Computed properties of Be3Zn2Se5 (R3m)

This crystal was derived from Cd3Zn2S5 (R3m; itself made from CdS by substitution) by replacing Cd by Be, then replacing S by Se.

How was it computed?
r2SCAN: meta-GGA DFT (our DFT code), gave the structure
HSE06: hybrid DFT (our DFT code), at the r2SCAN geometry
PBEsol: plane-wave DFT (our DFT code), relaxed for itself

Computing times, on virtual CPUs of a shared Intel Xeon server
Method | k-points | One run
r2SCAN (our DFT code) | 8×8×8 | 4.3 min on 2 CPUs
PBEsol (our DFT code) | 8×8×8 | 2.3 min on 2 CPUs
r2SCAN+rVV10 (our DFT code) | 8×8×8 | 2.2 min on 2 CPUs
HSE06 (our DFT code) | 4×4×4 | 4.5 min on 2 CPUs
DD-RSH-CAM (VASP) | 4×4×4 | not given
One run is the wall time to compute the 10-atom cell from scratch, at fixed geometry with those k-points, plus any analysis of its bands, orbitals and charges, which differs between methods. One run of DD-RSH-CAM (VASP) leaves out the run for its permittivity.

Where are the atoms?
The crystal is trigonal (R3m). Its primitive cell in extended XYZ format, in Å:
10
Lattice="-3.7931 0 0 1.8966 -3.285 0 1.8966 1.095 15.5758" pbc="T T T"
Se 0 -2.19 13.263
Se 1.897 -1.095 9.863
Se 0 0 6.93
Se 0 -2.19 3.991
Se -1.897 -1.095 1.068
Zn 0 0 0.111
Zn 1.897 -1.095 12.299
Be 0 0 9.162
Be 0 -2.19 6.221
Be -1.897 -1.095 3.288

Be has 4 Se at 2.22 to 2.30 Å; Zn has 4 Se at 2.39 to 2.44 Å.

What does the calculation predict?
Band gap (eV): r2SCAN gives 2.71, HSE06 gives 3.17, PBEsol gives 2.07
Formation energy (eV/atom): r2SCAN gives −0.862, PBEsol gives −0.710
Volume per atom (Å³): r2SCAN gives 19.41, PBEsol gives 19.05
Mean static permittivity: r2SCAN gives 8.4, PBEsol gives 8.8
Harmonic-mean electron mass (m_e): r2SCAN gives 0.375

In r2SCAN the gap is indirect; the valence edge is mainly Se p. VdW-DF2 in the program VASP disagrees on the harmonic-mean electron mass, giving 0.190 m_e. The hybrid DD-RSH-CAM in the program VASP disagrees on the band gap, giving 3.97 eV.

What is known of its stability?
At 0 K, r2SCAN finds no imaginary vibration at the zone centre.